Relaxed structures: Au5Cd8

One point defect at a time was put into Au5Cd8: Cd vacancy (11-fold site); Au vacancy (12-fold site); Au interstitial. The perfect cell has 26 atoms. Its lattice was held, and the atoms relaxed.

Au5Cd8 (I-43m), relaxed in r2SCAN+D3(BJ):
{"group": "I-43m", "cell": {"a": 9.932}, "sites": [["Au", "8c", 0.1756, 0.1756, 0.1756], ["Au", "12e", 0, 0, 0.3587], ["Cd", "8c", 0.1086, 0.1086, 0.8914], ["Cd", "24g", 0.0361, 0.3129, 0.6871]]}

A neutral Cd vacancy (11-fold site) in Au5Cd8 (I-43m), 26-atom cell, relaxed in r2SCAN:
25
Lattice="-5.0021 5.0021 5.0021 5.0021 -5.0021 5.0021 5.0021 5.0021 -5.0021" pbc="T T T"
Cd 1.95 5.424 -1.933
Cd 5.525 2.197 -1.508
Cd 3.066 3.268 -0.233
Au 0.1 3.578 -0.097
Au 0.068 6.456 0.04
Cd 1.006 -1.006 1.08
Cd 4.945 1.892 1.573
Au 2.017 1.761 1.908
Au -1.761 7.987 1.908
Cd 5.238 -1.637 1.955
Cd 1.637 4.766 1.955
Cd -0.422 3.052 3.07
Au -3.291 3.291 3.328
Cd 2.805 -0.523 3.494
Au -0.126 0.126 3.464
Cd 3.872 3.794 3.767
Cd 1.734 1.936 4.769
Au 1.424 4.902 4.905
Au -1.454 4.934 5.042
Cd -1.799 1.799 5.402
Cd 3.792 -3.792 5.926
Au 0.178 -0.178 6.299
Cd 3.11 0.058 6.575
Au -1.68 1.68 8.208
Cd 1.208 1.13 8.769

A neutral Cd vacancy (11-fold site) in Au5Cd8 (I-43m), 26-atom cell, relaxed in r2SCAN+D3(BJ):
25
Lattice="-4.9661 4.9661 4.9661 4.9661 -4.9661 4.9661 4.9661 4.9661 -4.9661" pbc="T T T"
Cd 1.962 5.324 -1.9
Cd 5.476 2.268 -1.197
Cd 2.981 3.259 -0.103
Au 0.145 3.507 -0.089
Cd 4.798 1.71 1.752
Cd -1.71 5.135 1.752
Cd 4.938 -1.403 1.894
Au 1.937 1.614 1.919
Cd 1.403 4.994 1.894
Au -1.614 7.996 1.919
Cd -0.358 3.005 3.066
Au -0.127 0.127 3.343
Au -3.217 3.217 3.381
Cd 3.8 3.878 3.497
Cd 2.698 -0.51 3.769
Au 4.786 1.497 4.746
Au -1.497 5.146 4.746
Cd 1.707 1.985 4.863
Au 1.459 4.821 4.877
Cd -1.579 1.579 5.361
Cd 3.853 -3.853 5.831
Au 0.505 -0.505 6.047
Cd -3.762 3.762 6.089
Au -1.732 1.732 8.14
Cd 1.088 1.167 8.463

A neutral Au vacancy (12-fold site) in Au5Cd8 (I-43m), 26-atom cell, relaxed in r2SCAN:
{"group": "R3m", "cell": {"a": 14.148, "c": 8.664}, "sites": [["Au", "9b", 0.1066, 0.5533, 0.9623], ["Au", "9b", 0.2082, 0.4163, 0.7703], ["Au", "9b", 0.2212, 0.4425, 0.4315], ["Cd", "3a", 0, 0, 0.258], ["Cd", "9b", 0.075, 0.1501, 0.9663], ["Cd", "9b", 0.0922, 0.1845, 0.6225], ["Cd", "9b", 0.2207, 0.4413, 0.0982], ["Cd", "18c", 0.0016, 0.3215, 0.9232]]}

A neutral Au vacancy (12-fold site) in Au5Cd8 (I-43m), 26-atom cell, relaxed in PBE:
{"group": "R3m", "cell": {"a": 14.312, "c": 8.765}, "sites": [["Au", "9b", 0.1062, 0.5531, 0.9605], ["Au", "9b", 0.2085, 0.417, 0.7707], ["Au", "9b", 0.2208, 0.4416, 0.4321], ["Cd", "3a", 0, 0, 0.2614], ["Cd", "9b", 0.0754, 0.1508, 0.9662], ["Cd", "9b", 0.0912, 0.1825, 0.6217], ["Cd", "9b", 0.22, 0.4401, 0.098], ["Cd", "18c", 0.001, 0.3211, 0.9236]]}

A neutral Au vacancy (12-fold site) in Au5Cd8 (I-43m), 26-atom cell, relaxed in r2SCAN+D3(BJ):
{"group": "R3m", "cell": {"a": 14.046, "c": 8.602}, "sites": [["Au", "9b", 0.1063, 0.5532, 0.9584], ["Au", "9b", 0.2089, 0.4178, 0.7727], ["Au", "9b", 0.221, 0.4421, 0.4324], ["Cd", "3a", 0, 0, 0.2579], ["Cd", "9b", 0.0753, 0.1506, 0.9637], ["Cd", "9b", 0.092, 0.1841, 0.6202], ["Cd", "9b", 0.2206, 0.4412, 0.0993], ["Cd", "18c", 0.001, 0.3211, 0.9254]]}

A neutral Au interstitial in Au5Cd8 (I-43m), 26-atom cell, relaxed in r2SCAN:
27
Lattice="-5.0021 5.0021 5.0021 5.0021 -5.0021 5.0021 5.0021 5.0021 -5.0021" pbc="T T T"
Au 4.57 4.669 -2.028
Cd 5.853 2.238 -1.205
Cd 2.157 5.555 -0.801
Cd 2.839 2.57 -0.704
Au 0.384 3.616 0.384
Cd 0.568 0.69 0.568
Au 4.597 4.257 0.805
Au 0.856 7.676 0.856
Cd 7.606 0.782 1.116
Cd 4.654 1.349 1.334
Cd 2.108 5.158 2.108
Au 2.207 2.347 2.207
Cd -0.801 5.555 2.157
Cd 5.537 -1.197 2.525
Cd 2.494 -0.601 2.494
Cd -0.704 2.57 2.839
Au 6.412 2.893 2.923
Au 3.716 -3.118 3.716
Cd 3.922 3.83 3.922
Au 4.178 0.942 4.178
Au 0.805 4.257 4.597
Au -2.028 4.669 4.57
Cd 1.334 1.349 4.654
Cd 2.525 -1.197 5.537
Cd -1.205 2.238 5.853
Au 2.923 2.893 6.412
Cd 1.116 0.782 7.606

A neutral Au interstitial in Au5Cd8 (I-43m), 26-atom cell, relaxed in PBE:
27
Lattice="-5.0602 5.0602 5.0602 5.0602 -5.0602 5.0602 5.0602 5.0602 -5.0602" pbc="T T T"
Au 4.622 4.722 -2.044
Cd 5.923 2.262 -1.228
Cd 2.176 5.621 -0.811
Cd 2.875 2.602 -0.71
Au 0.383 3.652 0.383
Cd 0.574 0.695 0.574
Au 4.659 4.306 0.814
Au 0.857 7.782 0.857
Cd 7.696 0.79 1.134
Cd 4.711 1.369 1.354
Cd 2.129 5.211 2.129
Au 2.226 2.371 2.226
Cd -0.811 5.621 2.176
Cd 2.523 -0.601 2.523
Cd 5.599 -1.218 2.555
Cd -0.71 2.602 2.875
Au 6.488 2.934 2.963
Au 3.759 -3.158 3.759
Cd 3.96 3.87 3.96
Au 4.233 0.954 4.233
Au -2.044 4.722 4.622
Cd 1.354 1.369 4.711
Au 0.814 4.306 4.659
Cd 2.555 -1.218 5.599
Cd -1.228 2.262 5.923
Au 2.963 2.934 6.488
Cd 1.134 0.79 7.696

A neutral Au interstitial in Au5Cd8 (I-43m), 26-atom cell, relaxed in r2SCAN+D3(BJ):
27
Lattice="-4.9661 4.9661 4.9661 4.9661 -4.9661 4.9661 4.9661 4.9661 -4.9661" pbc="T T T"
Au 4.546 4.621 -2.012
Cd 5.808 2.215 -1.183
Cd 2.153 5.509 -0.8
Cd 2.812 2.543 -0.707
Au 0.375 3.595 0.375
Cd 0.569 0.691 0.569
Au 4.545 4.215 0.815
Au 0.856 7.632 0.856
Cd 7.55 0.78 1.112
Cd 4.616 1.324 1.317
Cd 2.08 5.14 2.08
Au 2.196 2.342 2.196
Cd -0.8 5.509 2.153
Cd 5.505 -1.183 2.499
Cd 2.489 -0.601 2.489
Cd -0.707 2.543 2.812
Au 6.349 2.867 2.908
Au 3.689 -3.088 3.689
Cd 3.889 3.841 3.889
Au 4.154 0.96 4.154
Au 0.815 4.215 4.545
Au -2.012 4.621 4.546
Cd 1.317 1.324 4.616
Cd 2.499 -1.183 5.505
Cd -1.183 2.215 5.808
Au 2.908 2.867 6.349
Cd 1.112 0.78 7.55
